Relaxed structures: HfO2

Films of HfO2 with (001) faces were cut to different thicknesses. Each has the bulk's composition, and bare surfaces. The in-plane lattice was held at the bulk's, and all atoms relaxed.

The (001) surface of HfO2 (P42/mnm), 4.8 Å film, relaxed in PBEsol (GPAW):
9
Lattice="4.8386 0 0 0 4.8386 0 0 0 16.1982" pbc="T T F"
O 3.824 1.015 6.555
Hf 2.419 2.419 6.622
O 1.015 3.824 6.555
Hf 0 0 8.099
O 1.49 1.49 8.099
O 3.348 3.348 8.099
O 3.824 1.015 9.643
Hf 2.419 2.419 9.576
O 1.015 3.824 9.643

The (001) surface of HfO2 (P42/mnm), 8.0 Å film, relaxed in PBEsol (GPAW):
15
Lattice="4.8386 0 0 0 4.8386 0 0 0 19.3964" pbc="T T F"
O 3.824 1.014 6.502
O 1.014 3.824 6.502
Hf 2.419 2.419 6.679
Hf 0 0 7.954
O 1.477 1.477 8.101
O 3.361 3.361 8.101
O 3.896 0.942 9.698
Hf 2.419 2.419 9.698
O 0.942 3.896 9.698
O 1.477 1.477 11.295
O 3.361 3.361 11.295
Hf 0 0 11.443
Hf 2.419 2.419 12.718
O 3.824 1.014 12.895
O 1.014 3.824 12.895
